Computed properties of WTi2Ge2Si4 (C2/m)

This crystal was derived from WMo2Ge2Si4 (C2/m; itself made from MoSi2 by substitution) by replacing Mo by Ti.

Method
Structure relaxed by r2SCAN in the program VASP. Relaxed separately: PBEsol (VASP) and the machine-learned potential PET-MAD-S 1.6.

Computing times, on virtual CPUs of a shared Intel Xeon server
Method | k-points | One run
r2SCAN (VASP) | 9×9×9 | 3.1 min on 8 CPUs
PBEsol (VASP) | 9×9×9 | 3.4 min on 4 CPUs
MS-B86bl (VASP) | 9×9×9 | 7.1 min on 4 CPUs
PET-MAD-S 1.6 | n/a | under 1 s on 1 CPU
One run is the wall time to compute the 9-atom cell from scratch, at fixed geometry with those k-points, plus any analysis of its bands, orbitals and charges, which differs between methods.

The density of states is a broadened average over interpolated bands, and can be 20% or more from the value at the Fermi level itself.

Structure
The crystal is monoclinic, C2/m (No. 12), with a = 12.760 Å, b = 3.240 Å, c = 8.136 Å, β = 129.2°. Its sites are Si 4i (0.1608, 0, 0.492), 4i (0.5044, 0, 0.170); Ge 4i (0.1610, 0, 0.826); Ti 4i (0.1682, 0, 0.170); W 2d (0, 1/2, 1/2).

Properties
Property | Method and value
Formation energy (eV/atom) | r2SCAN gives −0.244, PBEsol gives −0.399, PET-MAD-S 1.6 gives −0.251
Volume per atom (Å³) | r2SCAN gives 14.48, PBEsol gives 14.30, PET-MAD-S 1.6 gives 14.36
Bulk modulus (GPa) | PET-MAD-S 1.6 gives 136
Density of states at E_F (states/eV per atom) | r2SCAN gives 0.41, PBEsol gives 0.43

It has no band gap in r2SCAN.

Stability
At 0 K, PET-MAD-S 1.6 finds no imaginary vibration in a supercell of 18 atoms.